Computed properties of OsSb4 (C2221)

This crystal was modelled from FeP4 (C2221) by replacing Fe by Os, then replacing P by Sb.

Method
We optimised the atoms and lattice with plane-wave r2SCAN in our DFT code, keeping the symmetry. We then ran the hybrid HSE06 (our DFT code) and the hybrid HISS+SOC (our DFT code) on the result. For comparison we relaxed it with PBEsol (VASP).

Computing times, on virtual CPUs of a shared AMD EPYC server
Method | k-points | One run
r2SCAN (our DFT code) | 5×5×4 | 78 s on 1 CPU
PBEsol (VASP) | 5×5×4 | not given
TASK (VASP) | 5×5×4 | not given
TPSS (VASP) | 5×5×4 | not given
HSE06 (our DFT code) | 3×3×2 | 91 s on 1 CPU
HISS+SOC (our DFT code) | 3×3×2 | 3.4 min on 4 CPUs
One run is the wall time to compute the 10-atom cell from scratch, at fixed geometry with those k-points, plus any analysis of its bands, orbitals and charges, which differs between methods.

HISS is a doubly range-separated hybrid on PBE, with exact exchange only at middle range.

Properties
Property | Method and value
Band gap (eV) | r2SCAN gives 0.53, HSE06 gives 0.93, PBEsol gives 0.34, HISS+SOC gives 1.01
Formation energy (eV/atom) | r2SCAN gives 0.021, PBEsol gives 0.050
Volume per atom (Å³) | r2SCAN gives 25.67, PBEsol gives 25.24
Bulk modulus (GPa) | PBEsol gives 96
Harmonic-mean electron mass (m_e) | r2SCAN gives 0.557
Harmonic-mean hole mass (m_e) | PBEsol gives 0.71
Shear modulus (GPa) | PBEsol gives 52
Debye temperature from elasticity (K) | PBEsol gives 274
Highest TO phonon at Γ (cm⁻¹) | r2SCAN gives 214, PBEsol gives 214

In r2SCAN the gap is indirect; the valence edge is mainly Sb p and Os d; the conduction edge is mainly Os d, Sb s and Sb p.

Stability
At 0 K, r2SCAN finds no imaginary vibration at the zone centre. In r2SCAN it is unstable against its elements.

Structure
Orthorhombic, C2221 (No. 20), with a = 6.150 Å, b = 12.485 Å, c = 6.686 Å
Sb 8c (0.181, 0.1928, 0.116), 8c (0.225, 0.4759, 0.207)
Os 4b (0, 0.1833, 3/4)